Computed properties of In2B2N3As (Cm)

This crystal was modelled from Al2B2N3P (Cm; itself made from BN by substitution) by replacing Al by In, then replacing P by As.

The geometry is from PBE (VASP, 520 eV cutoff) under symmetry constraints.

Computing times, on virtual CPUs of a shared server
Method | k-points | One run
PBE (VASP) | 8×6×8 | 3 min on 1 CPU
One run is the wall time to compute the 8-atom cell from scratch, at fixed geometry with those k-points, plus any analysis of its bands, orbitals and charges, which differs between methods.

A machine-learned potential finds that this structure, once disturbed, distorts and gains at least 190 meV per atom.

The crystal is monoclinic (Cm). Its primitive cell in POSCAR format:
In2B2N3As
1.0
0 3.3709 0
-2.715 0 4.9182
6.2938 -1.6854 -0.0108
B N In As
2 3 2 1
Direct
0.0158 0.7032 0.0317
0.5209 0.1494 0.0419
0.1461 0.8115 0.2923
0.4667 0.8216 0.9333
0.6609 0.3357 0.3219
0.2594 0.5999 0.5189
0.7269 0.0562 0.4538
0.9532 0.2727 0.9063

Property | PBE
Formation energy (eV/atom) | 0.134
Volume per atom (Å³) | 13.03

It has no band gap in PBE. The machine-learned potential MACE-MPA-0 has no result, as it relaxes the crystal to another structure.

In PBE it is unstable against its elements.